Relaxed structures: TiMo3Si2C6

In TiMo3Si2C6, one C atom in 24 (site 5 of 6) was replaced by B or N. All runs used one cell of 48 atoms, in which the atoms and the lattice relaxed.

TiMo3Si2C6 (P3m1), relaxed in r2SCAN+SOC:
{"group": "P3m1", "cell": {"a": 3.158, "c": 16.665}, "sites": [["C", "1a", 0, 0, 0.2119], ["C", "1a", 0, 0, 0.5417], ["C", "1b", "1/3", "2/3", 0.3618], ["C", "1b", "1/3", "2/3", 0.8899], ["C", "1c", "2/3", "1/3", 0.0379], ["C", "1c", "2/3", "1/3", 0.7179], ["Mo", "1a", 0, 0, 0.663], ["Mo", "1b", "1/3", "2/3", 0.4888], ["Mo", "1c", "2/3", "1/3", 0.8361], ["Si", "1a", 0, 0, 0.3262], ["Si", "1b", "1/3", "2/3", 0.0054], ["Ti", "1c", "2/3", "1/3", 0.1657]]}

TiMo3Si2C6 (P3m1), relaxed in HSE06:
{"group": "P3m1", "cell": {"a": 3.141, "c": 16.601}, "sites": [["C", "1a", 0, 0, 0.2117], ["C", "1a", 0, 0, 0.5421], ["C", "1b", "1/3", "2/3", 0.3624], ["C", "1b", "1/3", "2/3", 0.8889], ["C", "1c", "2/3", "1/3", 0.0379], ["C", "1c", "2/3", "1/3", 0.7182], ["Mo", "1a", 0, 0, 0.663], ["Mo", "1b", "1/3", "2/3", 0.4891], ["Mo", "1c", "2/3", "1/3", 0.8354], ["Si", "1a", 0, 0, 0.3268], ["Si", "1b", "1/3", "2/3", 0.005], ["Ti", "1c", "2/3", "1/3", 0.1658]]}

B substituting for C (site 5 of 6) in TiMo3Si2C6 (P3m1), 1 in 24, relaxed in r2SCAN:
{"group": "P3m1", "cell": {"a": 6.334, "c": 16.621}, "sites": [["B", "1a", 0, 0, 0.536], ["C", "1a", 0, 0, 0.2129], ["C", "1b", "1/3", "2/3", 0.0345], ["C", "1b", "1/3", "2/3", 0.7275], ["C", "1c", "2/3", "1/3", 0.3597], ["C", "1c", "2/3", "1/3", 0.8906], ["C", "3d", 0.0022, 0.5011, 0.2112], ["C", "3d", 0.1607, 0.3214, 0.8891], ["C", "3d", 0.1668, 0.3335, 0.3623], ["C", "3d", 0.3329, 0.1665, 0.0385], ["C", "3d", 0.3385, 0.1692, 0.7149], ["C", "3d", 0.5077, 0.0155, 0.5431], ["Mo", "1a", 0, 0, 0.663], ["Mo", "1b", "1/3", "2/3", 0.8445], ["Mo", "1c", "2/3", "1/3", 0.4865], ["Mo", "3d", 0.0118, 0.5059, 0.6641], ["Mo", "3d", 0.177, 0.3539, 0.4899], ["Mo", "3d", 0.3388, 0.1694, 0.8335], ["Si", "1a", 0, 0, 0.3279], ["Si", "1c", "2/3", "1/3", 0.006], ["Si", "3d", 0.0009, 0.5005, 0.3261], ["Si", "3d", 0.1652, 0.3305, 0.0048], ["Ti", "1b", "1/3", "2/3", 0.1637], ["Ti", "3d", 0.3326, 0.1663, 0.1664]]}

B substituting for C (site 5 of 6) in TiMo3Si2C6 (P3m1), 1 in 24, relaxed in r2SCAN+SOC:
{"group": "P3m1", "cell": {"a": 6.334, "c": 16.627}, "sites": [["B", "1a", 0, 0, 0.5362], ["C", "1a", 0, 0, 0.2129], ["C", "1b", "1/3", "2/3", 0.0346], ["C", "1b", "1/3", "2/3", 0.7271], ["C", "1c", "2/3", "1/3", 0.3597], ["C", "1c", "2/3", "1/3", 0.8908], ["C", "3d", 0.0022, 0.5011, 0.2112], ["C", "3d", 0.1609, 0.3218, 0.8892], ["C", "3d", 0.1667, 0.3335, 0.3622], ["C", "3d", 0.3329, 0.1665, 0.0386], ["C", "3d", 0.3384, 0.1692, 0.7151], ["C", "3d", 0.5075, 0.015, 0.543], ["Mo", "1a", 0, 0, 0.6632], ["Mo", "1b", "1/3", "2/3", 0.8442], ["Mo", "1c", "2/3", "1/3", 0.4865], ["Mo", "3d", 0.0112, 0.5056, 0.664], ["Mo", "3d", 0.1768, 0.3535, 0.4897], ["Mo", "3d", 0.3388, 0.1694, 0.8337], ["Si", "1a", 0, 0, 0.3278], ["Si", "1c", "2/3", "1/3", 0.006], ["Si", "3d", 0.0008, 0.5004, 0.326], ["Si", "3d", 0.1653, 0.3305, 0.0049], ["Ti", "1b", "1/3", "2/3", 0.1637], ["Ti", "3d", 0.3326, 0.1663, 0.1664]]}

B substituting for C (site 5 of 6) in TiMo3Si2C6 (P3m1), 1 in 24, relaxed in HSE06:
{"group": "P3m1", "cell": {"a": 6.305, "c": 16.52}, "sites": [["B", "1a", 0, 0, 0.5338], ["C", "1a", 0, 0, 0.2133], ["C", "1b", "1/3", "2/3", 0.0321], ["C", "1b", "1/3", "2/3", 0.7317], ["C", "1c", "2/3", "1/3", 0.3599], ["C", "1c", "2/3", "1/3", 0.8909], ["C", "3d", 0.0037, 0.5018, 0.2108], ["C", "3d", 0.1575, 0.3149, 0.8877], ["C", "3d", 0.1669, 0.3338, 0.3633], ["C", "3d", 0.3325, 0.1662, 0.0392], ["C", "3d", 0.3377, 0.1688, 0.7133], ["C", "3d", 0.5095, 0.0189, 0.5438], ["Mo", "1a", 0, 0, 0.6602], ["Mo", "1b", "1/3", "2/3", 0.848], ["Mo", "1c", "2/3", "1/3", 0.4866], ["Mo", "3d", 0.0163, 0.5082, 0.6648], ["Mo", "3d", 0.1789, 0.3578, 0.4912], ["Mo", "3d", 0.3429, 0.1714, 0.8315], ["Si", "1a", 0, 0, 0.3294], ["Si", "1c", "2/3", "1/3", 0.0063], ["Si", "3d", 0.0014, 0.5007, 0.3269], ["Si", "3d", 0.1643, 0.3287, 0.004], ["Ti", "1b", "1/3", "2/3", 0.1626], ["Ti", "3d", 0.3322, 0.1661, 0.1669]]}

N substituting for C (site 5 of 6) in TiMo3Si2C6 (P3m1), 1 in 24, relaxed in r2SCAN:
{"group": "P3m1", "cell": {"a": 6.307, "c": 16.663}, "sites": [["C", "1a", 0, 0, 0.2126], ["C", "1b", "1/3", "2/3", 0.035], ["C", "1b", "1/3", "2/3", 0.7271], ["C", "1c", "2/3", "1/3", 0.3609], ["C", "1c", "2/3", "1/3", 0.8909], ["C", "3d", 0.0019, 0.5009, 0.2118], ["C", "3d", 0.1611, 0.3223, 0.8895], ["C", "3d", 0.167, 0.3341, 0.3623], ["C", "3d", 0.3331, 0.1665, 0.0386], ["C", "3d", 0.3389, 0.1695, 0.715], ["C", "3d", 0.5007, 0.0014, 0.54], ["Mo", "1a", 0, 0, 0.6644], ["Mo", "1b", "1/3", "2/3", 0.8437], ["Mo", "1c", "2/3", "1/3", 0.4872], ["Mo", "3d", 0.0141, 0.507, 0.6619], ["Mo", "3d", 0.1616, 0.3233, 0.4898], ["Mo", "3d", 0.3386, 0.1693, 0.8336], ["N", "1a", 0, 0, 0.547], ["Si", "1a", 0, 0, 0.3274], ["Si", "1c", "2/3", "1/3", 0.006], ["Si", "3d", 0.0011, 0.5006, 0.326], ["Si", "3d", 0.1654, 0.3307, 0.0049], ["Ti", "1b", "1/3", "2/3", 0.164], ["Ti", "3d", 0.3326, 0.1663, 0.1661]]}

N substituting for C (site 5 of 6) in TiMo3Si2C6 (P3m1), 1 in 24, relaxed in PBEsol:
{"group": "P3m1", "cell": {"a": 6.263, "c": 16.659}, "sites": [["C", "1a", 0, 0, 0.2129], ["C", "1b", "1/3", "2/3", 0.0354], ["C", "1b", "1/3", "2/3", 0.7261], ["C", "1c", "2/3", "1/3", 0.3615], ["C", "1c", "2/3", "1/3", 0.8913], ["C", "3d", 0.0019, 0.501, 0.2119], ["C", "3d", 0.1612, 0.3224, 0.8897], ["C", "3d", 0.1671, 0.3341, 0.3629], ["C", "3d", 0.3331, 0.1665, 0.039], ["C", "3d", 0.3381, 0.1691, 0.7151], ["C", "3d", 0.5006, 0.0012, 0.5404], ["Mo", "1a", 0, 0, 0.6632], ["Mo", "1b", "1/3", "2/3", 0.8426], ["Mo", "1c", "2/3", "1/3", 0.4865], ["Mo", "3d", 0.0128, 0.5064, 0.6615], ["Mo", "3d", 0.162, 0.3241, 0.489], ["Mo", "3d", 0.3387, 0.1693, 0.8334], ["N", "1a", 0, 0, 0.5461], ["Si", "1a", 0, 0, 0.3275], ["Si", "1c", "2/3", "1/3", 0.0068], ["Si", "3d", 0.0011, 0.5005, 0.3261], ["Si", "3d", 0.1654, 0.3308, 0.0056], ["Ti", "1b", "1/3", "2/3", 0.1637], ["Ti", "3d", 0.3326, 0.1663, 0.1659]]}

N substituting for C (site 5 of 6) in TiMo3Si2C6 (P3m1), 1 in 24, relaxed in r2SCAN+SOC:
{"group": "P3m1", "cell": {"a": 6.307, "c": 16.665}, "sites": [["C", "1a", 0, 0, 0.2125], ["C", "1b", "1/3", "2/3", 0.0353], ["C", "1b", "1/3", "2/3", 0.7263], ["C", "1c", "2/3", "1/3", 0.361], ["C", "1c", "2/3", "1/3", 0.8908], ["C", "3d", 0.0017, 0.5008, 0.2118], ["C", "3d", 0.1617, 0.3233, 0.8896], ["C", "3d", 0.167, 0.334, 0.3623], ["C", "3d", 0.3331, 0.1666, 0.0386], ["C", "3d", 0.3392, 0.1696, 0.7152], ["C", "3d", 0.5006, 0.0011, 0.5399], ["Mo", "1a", 0, 0, 0.6647], ["Mo", "1b", "1/3", "2/3", 0.8429], ["Mo", "1c", "2/3", "1/3", 0.4872], ["Mo", "3d", 0.0132, 0.5066, 0.6618], ["Mo", "3d", 0.1614, 0.3228, 0.4897], ["Mo", "3d", 0.338, 0.169, 0.8338], ["N", "1a", 0, 0, 0.5473], ["Si", "1a", 0, 0, 0.3274], ["Si", "1c", "2/3", "1/3", 0.0059], ["Si", "3d", 0.0011, 0.5006, 0.326], ["Si", "3d", 0.1655, 0.331, 0.005], ["Ti", "1b", "1/3", "2/3", 0.1642], ["Ti", "3d", 0.3327, 0.1663, 0.1661]]}

N substituting for C (site 5 of 6) in TiMo3Si2C6 (P3m1), 1 in 24, relaxed in HSE06:
{"group": "P3m1", "cell": {"a": 6.274, "c": 16.587}, "sites": [["C", "1a", 0, 0, 0.2127], ["C", "1b", "1/3", "2/3", 0.0329], ["C", "1b", "1/3", "2/3", 0.7309], ["C", "1c", "2/3", "1/3", 0.3613], ["C", "1c", "2/3", "1/3", 0.8915], ["C", "3d", 0.0032, 0.5016, 0.2114], ["C", "3d", 0.1581, 0.3162, 0.8881], ["C", "3d", 0.1671, 0.3342, 0.363], ["C", "3d", 0.3326, 0.1663, 0.0392], ["C", "3d", 0.3382, 0.1691, 0.7138], ["C", "3d", 0.501, 0.002, 0.5406], ["Mo", "1a", 0, 0, 0.6637], ["Mo", "1b", "1/3", "2/3", 0.8468], ["Mo", "1c", "2/3", "1/3", 0.4876], ["Mo", "3d", 0.0192, 0.5096, 0.6623], ["Mo", "3d", 0.1615, 0.323, 0.4904], ["Mo", "3d", 0.343, 0.1715, 0.8317], ["N", "1a", 0, 0, 0.547], ["Si", "1a", 0, 0, 0.3284], ["Si", "1c", "2/3", "1/3", 0.0064], ["Si", "3d", 0.0013, 0.5007, 0.3266], ["Si", "3d", 0.1645, 0.329, 0.004], ["Ti", "1b", "1/3", "2/3", 0.1629], ["Ti", "3d", 0.3323, 0.1662, 0.1664]]}
